Relaxed structures: RhAuCu2

Films of RhAuCu2 with (110) faces were cut to different thicknesses. Each has the bulk's composition, and bare surfaces. The in-plane lattice was held at the bulk's, and all atoms relaxed.

RhAuCu2 (P4/mmm), relaxed in r2SCAN (VASP):
{"group": "P4/mmm", "cell": {"a": 2.782, "c": 7.063}, "sites": [["Au", "1b", 0, 0, 0.5], ["Cu", "2h", 0.5, 0.5, 0.2377], ["Rh", "1a", 0, 0, 0]]}

RhAuCu2 (P4/mmm), relaxed in PBEsol (GPAW):
{"group": "P4/mmm", "cell": {"a": 2.77, "c": 7.073}, "sites": [["Au", "1b", 0, 0, 0.5], ["Cu", "2h", 0.5, 0.5, 0.2376], ["Rh", "1a", 0, 0, 0]]}

RhAuCu2 (P4/mmm), relaxed in LDA (SIESTA):
{"group": "P4/mmm", "cell": {"a": 2.796, "c": 6.678}, "sites": [["Au", "1b", 0, 0, 0.5], ["Cu", "2h", 0.5, 0.5, 0.237], ["Rh", "1a", 0, 0, 0]]}

The (110) surface of RhAuCu2 (P4/mmm), 3.9 Å film, relaxed in r2SCAN (VASP):
8
Lattice="7.0633 0 0 0 3.9348 0 0 0 14.9454" pbc="T T F"
Au 3.532 1.967 6.213
Cu 1.887 0 6.604
Cu 5.176 0 6.604
Rh 0 1.967 6.706
Rh 0 0 8.239
Cu 1.887 1.967 8.342
Cu 5.176 1.967 8.342
Au 3.532 0 8.732

The (110) surface of RhAuCu2 (P4/mmm), 3.9 Å film, relaxed in PBEsol (GPAW):
8
Lattice="7.0727 0 0 0 3.9173 0 0 0 14.9454" pbc="T T F"
Au 3.536 1.959 6.357
Cu 1.807 0 6.552
Cu 5.266 0 6.552
Rh 0 1.959 6.676
Rh 0 0 8.269
Cu 1.807 1.959 8.393
Cu 5.266 1.959 8.393
Au 3.536 0 8.589

The (110) surface of RhAuCu2 (P4/mmm), 3.9 Å film, relaxed in LDA (SIESTA):
8
Lattice="6.6766 0 0 0 3.9552 0 0 0 14.9454" pbc="T T F"
Au 3.338 1.978 6.367
Cu 1.682 0 6.501
Cu 4.994 0 6.501
Rh 0 1.978 6.655
Rh 0 0 8.29
Cu 1.682 1.978 8.444
Cu 4.994 1.978 8.444
Au 3.338 0 8.579

The (110) surface of RhAuCu2 (P4/mmm), 5.8 Å film, relaxed in r2SCAN (VASP):
12
Lattice="7.0633 0 0 0 3.9348 0 0 0 16.8908" pbc="T T F"
Au 3.532 1.967 6.368
Cu 1.707 0 6.558
Cu 5.356 0 6.558
Rh 0 1.967 6.588
Rh 0 0 8.445
Au 3.532 0 8.445
Cu 1.753 1.967 8.445
Cu 5.31 1.967 8.445
Cu 1.707 0 10.333
Cu 5.356 0 10.333
Rh 0 1.967 10.303
Au 3.532 1.967 10.523

The (110) surface of RhAuCu2 (P4/mmm), 5.8 Å film, relaxed in PBEsol (GPAW):
12
Lattice="7.0727 0 0 0 3.9173 0 0 0 16.8908" pbc="T T F"
Au 3.536 1.959 6.377
Cu 1.703 0 6.556
Cu 5.37 0 6.556
Rh 0 1.959 6.61
Rh 0 0 8.445
Au 3.536 0 8.445
Cu 1.763 1.959 8.445
Cu 5.309 1.959 8.445
Cu 1.703 0 10.335
Cu 5.37 0 10.335
Rh 0 1.959 10.281
Au 3.536 1.959 10.514

The (110) surface of RhAuCu2 (P4/mmm), 5.8 Å film, relaxed in LDA (SIESTA):
12
Lattice="6.6766 0 0 0 3.9552 0 0 0 16.8908" pbc="T T F"
Au 3.338 1.978 6.36
Cu 1.59 0 6.507
Cu 5.087 0 6.507
Rh 0 1.978 6.585
Rh 0 0 8.445
Au 3.338 0 8.445
Cu 1.663 1.978 8.445
Cu 5.014 1.978 8.445
Rh 0 1.978 10.306
Cu 1.59 0 10.384
Cu 5.087 0 10.384
Au 3.338 1.978 10.531

The (110) surface of RhAuCu2 (P4/mmm), 7.8 Å film, relaxed in r2SCAN (VASP):
16
Lattice="7.0633 0 0 0 3.9348 0 0 0 18.8362" pbc="T T F"
Au 3.532 1.967 6.366
Cu 1.7 0 6.525
Cu 5.364 0 6.525
Rh 0 1.967 6.611
Rh 0 0 8.428
Au 3.532 0 8.406
Cu 1.726 1.967 8.45
Cu 5.337 1.967 8.45
Cu 1.726 0 10.386
Cu 5.337 0 10.386
Rh 0 1.967 10.408
Au 3.532 1.967 10.43
Rh 0 0 12.225
Cu 1.7 1.967 12.311
Cu 5.364 1.967 12.311
Au 3.532 0 12.47

The (110) surface of RhAuCu2 (P4/mmm), 7.8 Å film, relaxed in PBEsol (GPAW):
16
Lattice="7.0727 0 0 0 3.9173 0 0 0 18.8362" pbc="T T F"
Au 3.536 1.959 6.384
Cu 1.697 0 6.535
Cu 5.376 0 6.535
Rh 0 1.959 6.636
Rh 0 0 8.432
Au 3.536 0 8.407
Cu 1.731 1.959 8.46
Cu 5.342 1.959 8.46
Cu 1.731 0 10.377
Cu 5.342 0 10.377
Rh 0 1.959 10.404
Au 3.536 1.959 10.429
Rh 0 0 12.2
Cu 1.697 1.959 12.301
Cu 5.376 1.959 12.301
Au 3.536 0 12.453

The (110) surface of RhAuCu2 (P4/mmm), 7.8 Å film, relaxed in LDA (SIESTA):
16
Lattice="6.6766 0 0 0 3.9552 0 0 0 18.8362" pbc="T T F"
Au 3.338 1.978 6.365
Cu 1.584 0 6.481
Cu 5.092 0 6.481
Rh 0 1.978 6.586
Rh 0 0 8.428
Au 3.338 0 8.403
Cu 1.627 1.978 8.445
Cu 5.05 1.978 8.445
Cu 1.627 0 10.391
Cu 5.05 0 10.391
Rh 0 1.978 10.408
Au 3.338 1.978 10.433
Rh 0 0 12.251
Cu 1.584 1.978 12.355
Cu 5.092 1.978 12.355
Au 3.338 0 12.471
